Computed properties of NbSi3C4 (P3m1)

This crystal was derived from HfSi3C4 (P3m1; itself made from SiC by substitution) by replacing Hf by Nb.

Method
Structure relaxed by PBEsol in a DFT program. Relaxed separately: the machine-learned potential MACE-MPA-0.

Computing times, on virtual CPUs of a shared Intel Xeon (Granite Rapids) server
Method | k-points | One run
PBEsol | 13×13×4 | 49 s on 1 CPU
MACE-MPA-0 | n/a | under 1 s on 1 CPU
One run is the wall time to compute the 8-atom cell from scratch, at fixed geometry with those k-points, plus any analysis of its bands, orbitals and charges, which differs between methods.

The density of states is a broadened average over interpolated bands, and can be 20% or more from the value at the Fermi level itself. The formation energy's elemental references include diamond-cubic C.

Properties
Formation energy (eV/atom): PBEsol gives −0.023, MACE-MPA-0 gives −0.098
Volume per atom (Å³): PBEsol gives 11.27, MACE-MPA-0 gives 11.59
Bulk modulus (GPa): MACE-MPA-0 gives 190
Density of states at E_F (states/eV per atom): PBEsol gives 0.42

It has no band gap in PBEsol, and the states at the Fermi level are mainly Nb d.

Stability
At 0 K, MACE-MPA-0 finds no imaginary vibration in a supercell of 32 atoms.

Structure
data_NbSi3C4
_symmetry_space_group_name_H-M 'P3m1'
_symmetry_Int_Tables_number 156
_cell_length_a 3.139
_cell_length_b 3.139
_cell_length_c 10.57
_cell_angle_alpha 90
_cell_angle_beta 90
_cell_angle_gamma 120
loop_
_atom_site_label
_atom_site_fract_x
_atom_site_fract_y
_atom_site_fract_z
C1 0.6667 0.3333 0.7434
C2 0.3333 0.6667 0.2722
C3 0 0 0.507
C4 0 0 0.9801
Si1 0.6667 0.3333 0.926
Si2 0.3333 0.6667 0.4504
Si3 0 0 0.6885
Nb1 0 0 0.1844